Relaxed structures: Sc3AlO6

The amount of S in Sc3AlO6 was varied, by putting it in place of one O atom (site 2 of 4) in cells of 40 and 20 atoms. In each cell the atoms and the lattice relaxed.

Sc3AlO6 (Cmc21), relaxed in r2SCAN+rVV10:
{"group": "Cmc2_1", "cell": {"a": 8.245, "b": 10.35, "c": 5.057}, "sites": [["Al", "4a", 0, 0.3024, 0.4149], ["O", "4a", 0, 0.2855, 0.7591], ["O", "4a", 0, 0.458, 0.2712], ["O", "8b", 0.1599, 0.2308, 0.2358], ["O", "8b", 0.1618, 0.0228, 0.7217], ["Sc", "4a", 0, 0.1004, 0.9995], ["Sc", "8b", 0.1918, 0.3963, 0.9439]]}

S substituting for O (site 2 of 4) in Sc3AlO6 (Cmc21), 4.17% S, relaxed in HSE06:
40
Lattice="-8.348 0 0 4.174 -5.2788 5.0882 4.174 5.2935 5.1032" pbc="T T T"
S -4.174 -0.372 1.111
O -7.043 -0.208 1.451
O -1.305 -0.208 1.451
Sc 0 1.047 2.558
Sc -5.871 -1.121 2.866
Sc -2.477 -1.121 2.866
Al -4.174 2.168 3.005
O 0 2.945 3.709
O -4.174 -2.187 3.785
O -4.174 0.592 3.815
O -1.305 -2.461 3.878
O 1.305 -2.461 3.878
O -2.843 2.914 3.904
O 2.843 2.914 3.904
O -1.348 0.209 4.002
O 1.348 0.209 4.002
Sc 4.174 4.244 5.134
Sc 0 -1.067 5.166
Sc -1.726 -4.035 5.341
Sc 1.726 -4.035 5.341
Sc -2.619 1.058 5.376
Sc 2.619 1.058 5.376
Al 0 2.9 5.443
Al 4.174 -2.03 5.533
O 4.174 -0.42 6.21
O 0 -2.926 6.333
O 4.174 2.283 6.321
O -2.873 -2.803 6.43
O 2.873 -2.803 6.43
O -1.329 2.313 6.423
O 1.329 2.313 6.423
O -1.36 -0.275 6.54
O 1.36 -0.275 6.54
Sc 0 1.016 7.646
Sc 2.574 -1.06 7.967
Sc 5.774 -1.06 7.967
Al 4.174 2.069 8.057
O 4.174 0.428 8.644
O 1.337 0.276 9.076
O 7.01 0.276 9.076

S substituting for O (site 2 of 4) in Sc3AlO6 (Cmc21), 4.17% S, relaxed in PBEsol:
40
Lattice="-8.3095 0 0 4.1547 -5.2514 5.088 4.1547 5.2549 5.0913" pbc="T T T"
S -4.155 -0.366 1.102
O -7.006 -0.206 1.447
O -1.304 -0.206 1.447
Sc 0 1.039 2.542
Sc -5.825 -1.096 2.872
Sc -2.484 -1.096 2.872
Al -4.155 2.131 2.988
O 0 2.92 3.684
O -4.155 -2.209 3.769
O -4.155 0.531 3.787
O -1.311 -2.437 3.883
O 1.311 -2.437 3.883
O -2.82 2.87 3.906
O 2.82 2.87 3.906
O -1.337 0.22 3.998
O 1.337 0.22 3.998
Sc 0 -1.057 5.144
Sc 4.155 4.207 5.117
Sc -1.711 -4.015 5.337
Sc 1.711 -4.015 5.337
Sc -2.606 1.042 5.383
Sc 2.606 1.042 5.383
Al 0 2.863 5.426
Al 4.155 -2.023 5.522
O 4.155 -0.402 6.206
O 0 -2.91 6.311
O 4.155 2.277 6.295
O -2.848 -2.786 6.438
O 2.848 -2.786 6.438
O -1.335 2.299 6.431
O 1.335 2.299 6.431
O -1.354 -0.281 6.531
O 1.354 -0.281 6.531
Sc 0 1.004 7.638
Sc 2.564 -1.065 7.966
Sc 5.745 -1.065 7.966
Al 4.155 2.059 8.038
O 4.155 0.412 8.644
O 1.33 0.253 9.064
O 6.979 0.253 9.064

S substituting for O (site 2 of 4) in Sc3AlO6 (Cmc21), 4.17% S, relaxed in r2SCAN:
40
Lattice="-8.3552 0 0 4.1776 -5.2774 5.0974 4.1776 5.2909 5.111" pbc="T T T"
S -4.178 -0.376 1.097
O -7.048 -0.209 1.456
O -1.307 -0.209 1.456
Sc 0 1.047 2.56
Sc -5.864 -1.109 2.877
Sc -2.491 -1.109 2.877
Al -4.178 2.162 3.007
O 0 2.938 3.714
O -4.178 -2.205 3.792
O -4.178 0.571 3.799
O -1.308 -2.455 3.884
O 1.308 -2.455 3.884
O -2.844 2.902 3.912
O 2.844 2.902 3.912
O -1.348 0.218 4.011
O 1.348 0.218 4.011
Sc 4.178 4.238 5.144
Sc 0 -1.065 5.17
Sc -1.724 -4.031 5.35
Sc 1.724 -4.031 5.35
Sc -2.622 1.056 5.392
Sc 2.622 1.056 5.392
Al 4.178 -2.033 5.54
Al 0 2.89 5.45
O 4.178 -0.417 6.209
O 0 -2.92 6.344
O 4.178 2.29 6.328
O -2.873 -2.799 6.444
O 2.873 -2.799 6.444
O -1.333 2.313 6.437
O 1.333 2.313 6.437
O -1.362 -0.279 6.553
O 1.362 -0.279 6.553
Sc 0 1.017 7.664
Sc 2.579 -1.062 7.985
Sc 5.776 -1.062 7.985
Al 4.178 2.077 8.067
O 4.178 0.43 8.647
O 1.34 0.272 9.093
O 7.016 0.272 9.093

S substituting for O (site 2 of 4) in Sc3AlO6 (Cmc21), 4.17% S, relaxed in r2SCAN+rVV10:
40
Lattice="-8.3332 0 0 4.1666 -5.2617 5.0911 4.1666 5.2683 5.0977" pbc="T T T"
S -4.167 -0.375 1.088
O -7.027 -0.21 1.452
O -1.306 -0.21 1.452
Sc 0 1.044 2.554
Sc -5.843 -1.103 2.871
Sc -2.491 -1.103 2.871
Al -4.167 2.144 2.997
O 0 2.923 3.703
O -4.167 -2.213 3.785
O -4.167 0.548 3.782
O -1.308 -2.445 3.881
O 1.308 -2.445 3.881
O -2.833 2.878 3.906
O 2.833 2.878 3.906
O -1.343 0.221 4.003
O 1.343 0.221 4.003
Sc 4.167 4.215 5.131
Sc 0 -1.061 5.157
Sc -1.717 -4.019 5.34
Sc 1.717 -4.019 5.34
Sc -2.615 1.049 5.383
Sc 2.615 1.049 5.383
Al 0 2.87 5.436
Al 4.167 -2.03 5.53
O 4.167 -0.413 6.198
O 0 -2.912 6.331
O 4.167 2.284 6.313
O -2.862 -2.788 6.438
O 2.862 -2.788 6.438
O -1.333 2.306 6.431
O 1.333 2.306 6.431
O -1.359 -0.282 6.539
O 1.359 -0.282 6.539
Sc 0 1.012 7.653
Sc 2.573 -1.066 7.97
Sc 5.76 -1.066 7.97
Al 4.167 2.069 8.048
O 4.167 0.424 8.633
O 1.336 0.261 9.076
O 6.997 0.261 9.076

S substituting for O (site 2 of 4) in Sc3AlO6 (Cmc21), 8.33% S, relaxed in HSE06:
20
Lattice="0 0.0333 5.1159 4.2291 -5.4141 -0.0336 4.2291 5.4141 0.0336" pbc="T T T"
Sc 4.229 4.336 0.147
Sc 2.573 1.252 0.191
Sc 5.885 1.252 0.191
Al 4.229 -2.415 0.328
S 4.229 -0.409 1.148
O 4.229 2.414 1.233
O 2.914 -3.075 1.265
O 5.544 -3.075 1.265
O 1.317 -0.303 1.502
O 7.141 -0.303 1.502
Sc 4.229 -4.391 2.512
Sc 2.521 -1.061 2.945
Sc 5.937 -1.061 2.945
Al 4.229 2.251 2.985
O 4.229 -2.312 3.705
O 4.229 0.663 3.741
O 2.901 2.986 3.919
O 5.557 2.986 3.919
O 1.356 0.274 4.033
O 7.102 0.274 4.033

S substituting for O (site 2 of 4) in Sc3AlO6 (Cmc21), 8.33% S, relaxed in PBEsol:
20
Lattice="0 0.0166 5.1072 4.2076 -5.3645 -0.0162 4.2076 5.3645 0.0162" pbc="T T T"
Sc 4.208 4.299 0.111
Sc 2.552 1.232 0.205
Sc 5.863 1.232 0.205
Al 4.208 -2.394 0.328
S 4.208 -0.39 1.146
O 4.208 2.398 1.212
O 2.885 -3.018 1.304
O 5.53 -3.018 1.304
O 1.32 -0.286 1.487
O 7.095 -0.286 1.487
Sc 4.208 -4.348 2.528
Sc 2.521 -1.066 2.936
Sc 5.895 -1.066 2.936
Al 4.208 2.2 2.969
O 4.208 -2.327 3.689
O 4.208 0.595 3.722
O 2.875 2.935 3.913
O 5.54 2.935 3.913
O 1.342 0.257 4.022
O 7.073 0.257 4.022

S substituting for O (site 2 of 4) in Sc3AlO6 (Cmc21), 8.33% S, relaxed in r2SCAN:
20
Lattice="0 0.0271 5.1227 4.2321 -5.4069 -0.0272 4.2321 5.4069 0.0272" pbc="T T T"
Sc 4.232 4.33 0.136
Sc 2.573 1.248 0.198
Sc 5.891 1.248 0.198
Al 4.232 -2.417 0.329
S 4.232 -0.41 1.137
O 4.232 2.416 1.233
O 2.912 -3.059 1.28
O 5.552 -3.059 1.28
O 1.321 -0.299 1.502
O 7.143 -0.299 1.502
Sc 4.232 -4.382 2.529
Sc 2.532 -1.064 2.948
Sc 5.932 -1.064 2.948
Al 4.232 2.241 2.986
O 4.232 -2.333 3.711
O 4.232 0.642 3.727
O 2.901 2.974 3.921
O 5.563 2.974 3.921
O 1.355 0.27 4.04
O 7.109 0.27 4.04

S substituting for O (site 2 of 4) in Sc3AlO6 (Cmc21), 8.33% S, relaxed in r2SCAN+rVV10:
20
Lattice="0 0.0146 5.111 4.2203 -5.3807 -0.014 4.2203 5.3807 0.014" pbc="T T T"
Sc 4.22 4.31 0.116
Sc 2.563 1.24 0.201
Sc 5.877 1.24 0.201
Al 4.22 -2.407 0.335
S 4.22 -0.404 1.133
O 4.22 2.406 1.225
O 2.899 -3.029 1.299
O 5.542 -3.029 1.299
O 1.322 -0.291 1.491
O 7.118 -0.291 1.491
Sc 4.22 -4.36 2.54
Sc 2.528 -1.076 2.934
Sc 5.913 -1.076 2.934
Al 4.22 2.213 2.974
O 4.22 -2.343 3.707
O 4.22 0.613 3.715
O 2.89 2.945 3.91
O 5.55 2.945 3.91
O 1.349 0.259 4.027
O 7.092 0.259 4.027
